Relaxed structures: AuScSSe

Sheets with different numbers of (0001) layers were taken from layered AuScSSe, stacked as in the bulk. Indices refer to the conventional cell of the ordered crystal (P3m1). Each sheet stands free in vacuum, and its atoms and in-plane lattice relaxed.

AuScSSe (P3m1), relaxed in PBE+D3(BJ) (VASP) (doubtful):
{"group": "P3m1", "cell": {"a": 4.203, "c": 6.158}, "sites": [["Au", "1c", "2/3", "1/3", 0.3496], ["S", "1b", "1/3", "2/3", 0.4484], ["Sc", "1b", "1/3", "2/3", 0.0585], ["Se", "1c", "2/3", "1/3", 0.8935]]}

A sheet of AuScSSe (P3m1), 1 layer, relaxed in PBE+D3(BJ) (VASP):
4
Lattice="4.1641 0 0 -2.0821 3.6062 0 0 0 16.407" pbc="T T F"
Se 0 2.404 6.409
Sc 2.082 1.202 7.494
Au 0 2.404 9.387
S 2.082 1.202 9.896

A sheet of AuScSSe (P3m1), 2 layers, relaxed in PBE+D3(BJ) (VASP):
8
Lattice="4.17 0 0 -2.085 3.6113 0 0 0 22.5233" pbc="T T F"
Se 0 2.408 6.277
Sc 2.085 1.204 7.365
Au 0 2.408 9.277
S 2.085 1.204 9.76
Se 0 2.408 12.672
Sc 2.085 1.204 13.736
Au 0 2.408 15.611
S 2.085 1.204 16.138

A sheet of AuScSSe (P3m1), 3 layers, relaxed in PBE+D3(BJ) (VASP):
12
Lattice="4.1748 0 0 -2.0874 3.6155 0 0 0 28.6395" pbc="T T F"
Se 0 2.41 6.177
Sc 2.087 1.205 7.262
Au 0 2.41 9.177
S 2.087 1.205 9.656
Se 0 2.41 12.554
Sc 2.087 1.205 13.617
Au 0 2.41 15.478
S 2.087 1.205 16.01
Se 0 2.41 18.896
Sc 2.087 1.205 19.95
Au 0 2.41 21.822
S 2.087 1.205 22.353
